Relaxed structures: ZrCu7Al5

One point defect at a time was put into ZrCu7Al5: Cu-on-Al antisite (next to 4 Al, 6 Cu and 2 Zr); Al vacancy (next to 6 Al, 7 Cu and 1 Zr); Cu vacancy (site 1 of 3). The perfect cell has 26 atoms. Its lattice was held, and the atoms relaxed.

ZrCu7Al5 (C2), relaxed in r2SCAN:
{"group": "C2", "cell": {"a": 9.77, "b": 8.525, "c": 4.879, "beta": 119.96}, "sites": [["Al", "2a", 0, 0.3516, 0], ["Al", "2a", 0, 0.6615, 0], ["Al", "2b", 0, 0.1999, 0.5], ["Al", "4c", 0.1566, 0.5094, 0.6562], ["Cu", "2b", 0, 0.7914, 0.5], ["Cu", "4c", 0.2237, 0.0031, 0.724], ["Cu", "4c", 0.248, 0.2559, 0.4985], ["Cu", "4c", 0.2481, 0.2559, 0.9976], ["Zr", "2a", 0, 0.0005, 0]]}

ZrCu7Al5 (C2), relaxed in PBEsol:
{"group": "C2", "cell": {"a": 9.74, "b": 8.5, "c": 4.874, "beta": 120.03}, "sites": [["Al", "2a", 0, 0.3506, 0], ["Al", "2a", 0, 0.6627, 0], ["Al", "2b", 0, 0.1968, 0.5], ["Al", "4c", 0.1575, 0.5097, 0.6572], ["Cu", "2b", 0, 0.7945, 0.5], ["Cu", "4c", 0.2245, 0.0029, 0.7247], ["Cu", "4c", 0.2481, 0.2559, 0.4987], ["Cu", "4c", 0.2481, 0.2559, 0.9975], ["Zr", "2a", 0, 0.0001, 0]]}

A neutral Cu-on-Al antisite (next to 4 Al, 6 Cu and 2 Zr) in ZrCu7Al5 (C2), 26-atom cell, relaxed in r2SCAN:
26
Lattice="-2.4395 4.2323 -4.2627 2.4395 -4.2323 -4.2627 -7.3186 -4.2323 4.2627" pbc="T T T"
Al -0.007 -0.01 -5.638
Cu -4.881 -2.367 -4.296
Cu 0.002 -2.344 -4.289
Al -2.441 -1.324 -4.339
Al -2.438 1.324 -4.339
Al -4.957 -0.001 -2.977
Cu -4.879 -4.232 -2.451
Cu 0 -4.232 -2.517
Cu -6.103 -2.125 -2.167
Cu -3.664 -2.091 -2.18
Cu -1.219 -2.091 -2.183
Cu -3.66 2.091 -2.183
Cu -1.215 2.091 -2.18
Cu -7.319 0 -1.853
Al -2.44 0 -1.681
Al -2.432 -4.222 -1.375
Al -4.879 -5.563 -0.045
Al -4.879 -2.902 -0.045
Cu -7.316 -1.865 -0.033
Cu -2.441 -1.889 -0.026
Zr -9.661 -0.007 -0.022
Zr -4.977 0.007 -0.022
Al -7.241 -4.232 1.285
Cu -6.09 -6.356 2.094
Cu -6.094 -2.108 2.095
Cu -3.668 -2.109 2.094

A neutral Cu-on-Al antisite (next to 4 Al, 6 Cu and 2 Zr) in ZrCu7Al5 (C2), 26-atom cell, relaxed in PBEsol:
26
Lattice="-2.4372 4.2165 -4.25 2.4372 -4.2165 -4.25 -7.3115 -4.2165 4.25" pbc="T T T"
Al -0.009 -0.01 -5.632
Cu -4.877 -2.364 -4.283
Cu 0.001 -2.32 -4.274
Al -2.438 -1.325 -4.327
Al -2.436 1.325 -4.327
Al -4.953 -0.002 -2.96
Cu -4.874 -4.216 -2.46
Cu 0 -4.216 -2.546
Cu -6.098 -2.117 -2.161
Cu -3.66 -2.082 -2.174
Cu -1.219 -2.082 -2.176
Cu -3.656 2.082 -2.176
Cu -1.214 2.082 -2.174
Cu -7.312 0 -1.832
Al -2.437 0 -1.637
Al -2.428 -4.206 -1.382
Al -4.874 -5.55 -0.045
Al -4.875 -2.883 -0.045
Cu -7.309 -1.853 -0.033
Cu -2.439 -1.897 -0.024
Zr -9.638 -0.009 -0.022
Zr -4.985 0.009 -0.022
Al -7.233 -4.214 1.29
Cu -6.085 -6.332 2.089
Cu -6.088 -2.099 2.089
Cu -3.664 -2.101 2.089

A neutral Al vacancy (next to 6 Al, 7 Cu and 1 Zr) in ZrCu7Al5 (C2), 26-atom cell, relaxed in r2SCAN:
25
Lattice="-2.4395 4.2323 -4.2627 2.4395 -4.2323 -4.2627 -7.3186 -4.2323 4.2627" pbc="T T T"
Al -0.004 0 -5.627
Cu -4.876 -2.289 -4.299
Cu -0.015 -2.324 -4.29
Al -2.451 -1.322 -4.348
Al -2.438 1.35 -4.343
Al -4.887 -0.022 -2.985
Cu -4.881 -4.227 -2.6
Cu -0.001 -4.227 -2.484
Cu -6.097 -2.118 -2.173
Cu -3.659 -2.12 -2.167
Cu -1.224 -2.095 -2.18
Cu -3.654 2.1 -2.186
Al -2.435 0.015 -1.704
Al -7.324 -0.004 -1.645
Al -2.44 -4.252 -1.371
Al -4.872 -3.011 -0.094
Zr -4.892 -8.384 0.024
Cu -7.321 -1.92 -0.029
Cu -2.437 -1.874 -0.027
Zr -4.865 -0.017 0.013
Al -7.307 -4.229 1.289
Cu -6.09 -6.325 2.064
Cu -3.667 -2.16 2.064
Cu -8.528 -2.106 2.1
Cu -6.094 -2.125 2.07

A neutral Al vacancy (next to 6 Al, 7 Cu and 1 Zr) in ZrCu7Al5 (C2), 26-atom cell, relaxed in PBEsol:
25
Lattice="-2.4372 4.2165 -4.25 2.4372 -4.2165 -4.25 -7.3115 -4.2165 4.25" pbc="T T T"
Cu -4.874 -2.271 -4.285
Cu -0.016 -2.313 -4.275
Al -2.449 -1.323 -4.339
Al -2.432 1.362 -4.332
Al -4.888 -0.022 -2.969
Cu -4.875 -4.212 -2.623
Cu -0.003 -4.213 -2.497
Cu -6.093 -2.113 -2.17
Cu -3.657 -2.112 -2.161
Cu -1.224 -2.09 -2.175
Cu -3.65 2.093 -2.18
Al -2.433 0.013 -1.68
Al -7.317 -0.007 -1.613
Al -7.304 -4.222 -1.368
Al -2.449 -4.237 -1.376
Al -4.868 -2.993 -0.096
Zr -4.891 -8.331 0.026
Cu -7.312 -1.926 -0.027
Cu -2.435 -1.872 -0.026
Zr -4.856 -0.017 0.015
Al -7.295 -4.218 1.293
Cu -6.079 -6.307 2.052
Cu -3.665 -2.152 2.057
Cu -8.515 -2.101 2.103
Cu -6.091 -2.12 2.071

A neutral Cu vacancy (site 1 of 3) in ZrCu7Al5 (C2), 26-atom cell, relaxed in r2SCAN:
25
Lattice="-2.4395 4.2323 -4.2627 2.4395 -4.2323 -4.2627 -7.3186 -4.2323 4.2627" pbc="T T T"
Al -0.011 -0.009 -5.618
Cu -4.885 -2.311 -4.307
Cu 0.005 -2.328 -4.299
Al -2.45 -1.326 -4.34
Al -2.429 1.326 -4.34
Al -4.878 -0.023 -2.975
Cu 0 -4.232 -2.493
Cu -6.089 -2.173 -2.191
Cu -3.67 -2.161 -2.191
Cu -1.227 -2.1 -2.191
Cu -3.653 2.1 -2.191
Al -7.319 0 -1.691
Al -2.44 0 -1.687
Al -2.428 -4.223 -1.355
Al -4.871 -5.554 -0.058
Al -4.887 -2.911 -0.058
Cu -7.312 -1.922 -0.044
Cu -2.444 -1.904 -0.036
Zr -9.746 0.003 -0.004
Zr -4.891 -0.003 -0.004
Al -7.319 -4.21 1.288
Cu -6.09 -6.338 2.072
Cu -8.528 -2.072 2.072
Cu -6.108 -2.06 2.071
Cu -3.668 -2.126 2.072

A neutral Cu vacancy (site 1 of 3) in ZrCu7Al5 (C2), 26-atom cell, relaxed in PBEsol:
25
Lattice="-2.4372 4.2165 -4.25 2.4372 -4.2165 -4.25 -7.3115 -4.2165 4.25" pbc="T T T"
Al -0.014 -0.008 -5.61
Cu -4.88 -2.304 -4.292
Cu 0.005 -2.309 -4.284
Al -2.447 -1.329 -4.332
Al -2.428 1.329 -4.332
Zr -7.289 -4.212 -4.249
Al -4.869 -0.024 -2.956
Cu 0 -4.216 -2.524
Cu -6.084 -2.167 -2.187
Cu -3.665 -2.156 -2.187
Cu -1.227 -2.092 -2.185
Cu -3.648 2.092 -2.185
Al -7.312 0 -1.671
Al -2.437 0 -1.644
Al -2.423 -4.209 -1.36
Al -4.867 -5.539 -0.064
Al -4.882 -2.893 -0.064
Cu -7.305 -1.913 -0.042
Cu -2.442 -1.908 -0.034
Zr -4.897 -0.004 0.001
Al -7.317 -4.192 1.294
Cu -6.084 -6.314 2.065
Cu -8.521 -2.061 2.063
Cu -3.665 -2.119 2.065
Cu -6.101 -2.049 2.063
